Orthorhombic In4GaScAs6 from first principles

This crystal was built from Ga5AlN6 (Pmm2; itself made from GaN by substitution) by replacing Al by Sc, then replacing 80% of the Ga by In in an ordered pattern, then replacing N by As.

The geometry is from r2SCAN (VASP, 520 eV cutoff) under symmetry constraints. Single-point runs followed with the hybrid HSE06 (VASP). Values from PBEsol (VASP) follow a separate relaxation.

Computing times, on virtual CPUs of a shared Intel Xeon server
Method | k-points | One run
r2SCAN (VASP) | 6×2×5 | 4.9 min on 4 CPUs
PBEsol (VASP) | 6×2×5 | 5.3 min on 2 CPUs
rSCAN (VASP) | 6×2×5 | 9 min on 2 CPUs
v2-sregTM (VASP) | 6×2×5 | 5.7 min on 2 CPUs
Hartree-Fock (VASP) | 4×1×3 | 8.1 min on 12 CPUs
HSE06 (VASP) | 4×1×3 | 6.8 min on 12 CPUs
One run is the wall time to compute the 12-atom cell from scratch, at fixed geometry with those k-points, plus any analysis of its bands, orbitals and charges, which differs between methods.

The crystal is orthorhombic (Pmm2). Its primitive cell in fractional coordinates:
a, b, c = 4.263, 12.849, 6.028 Å; α, β, γ = 90°, 90°, 90°
As 0 0.1563 0.7548
As 0.5 0.3314 0.2594
As 0 0.5 0.7583
As 0.5 0.6686 0.2594
As 0 0.8437 0.7548
As 0.5 0 0.2172
Sc 0.5 0.5 0.5082
Ga 0 0 0.993
In 0.5 0.159 0.4954
In 0 0.3275 0.0021
In 0 0.6725 0.0021
In 0.5 0.841 0.4954

Property | r2SCAN | HSE06 | PBEsol
Band gap (eV) | 0.70 | 1.02 | 0.29
Formation energy (eV/atom) | −0.498 | n/a | −0.293
Volume per atom (Å³) | 27.52 | n/a | 27.21
Harmonic-mean electron mass (m_e) | 0.087 | n/a | n/a
Harmonic-mean hole mass (m_e) | 0.26 | n/a | n/a

In r2SCAN the gap is nearly direct; the valence edge is mainly As p; the conduction edge is mainly As s and In s. Hartree-Fock typically makes a semiconductor's gap 5.9 eV too wide. Hartree-Fock in the program VASP disagrees on the band gap, giving 6.43 eV. The tight-binding model GFN1-xTB has no result, as it failed a test of convergence.

At 0 K, the machine-learned potential PET-OMAD-S finds no imaginary vibration in a supercell of 48 atoms.